Computed properties of NdMn6Si5Ge (P6mm)

NdMn6Si5Ge was built from NdMn6Ge6 (P6/mmm) by replacing 83.3% of the Ge by Si in an ordered pattern. The last PBE run on this cell left a stress of 0.8 GPa, so it isn't at rest in the electronic state that this run found.

VASP relaxed the cell in PBE, with PBE PAW potentials (Si, Mn_pv, Ge_d, Nd), a 500 eV cutoff, Gaussian smearing of 0.1 eV. A copy was also relaxed with the machine-learned potential MACE-MPA-0.

Computing times, on virtual CPUs of a shared Intel Xeon (Granite Rapids) server
Method | k-points | One run
PBE (VASP) | 7×7×4 | 6.1 min on 16 CPUs
MACE-MPA-0 | n/a | under 1 s on 1 CPU
One run is the wall time to compute the 13-atom cell from scratch, at fixed geometry with those k-points, plus any analysis of its bands, orbitals and charges, which differs between methods.

The density of states is a broadened average over interpolated bands, and can be 20% or more from the value at the Fermi level itself. The formation energy's elemental references include antiferromagnetic fcc Mn. PBE: Without U the 4f levels lie too near the Fermi level. The spins were started parallel, and another order may lie lower.

{"space_group": "P6mm (No. 183)", "abc_angstrom": [5.07, 5.07, 7.926], "angles": [90, 90, 120], "sites": [["Mn", "3c", 0, 0.5, 0.7474], ["Mn", "3c", 0, 0.5, 0.2503], ["Si", "2b", 0.3333, 0.6667, 0.9991], ["Si", "2b", 0.3333, 0.6667, 0.5001], ["Si", "1a", 0, 0, 0.6544], ["Ge", "1a", 0, 0, 0.3533], ["Nd", "1a", 0, 0, 0.001]]}

At 0 K, MACE-MPA-0 finds no imaginary vibration in a supercell of 52 atoms.

Property | PBE | MACE-MPA-0
Formation energy (eV/atom) | −0.384 | −0.385
Spin moment per atom (μB) | 1.02 | n/a
Volume per atom (Å³) | 13.57 | 13.82
Bulk modulus (GPa) | n/a | 116
Density of states within 0.4 eV of E_F (states/eV per atom) | 1.11 | n/a

It has no band gap in PBE, and the states at the Fermi level are mainly Nd f and Mn d. In our DFT code, PBE gives a density of states within 0.4 eV of E_F of 0.96 states/eV per atom.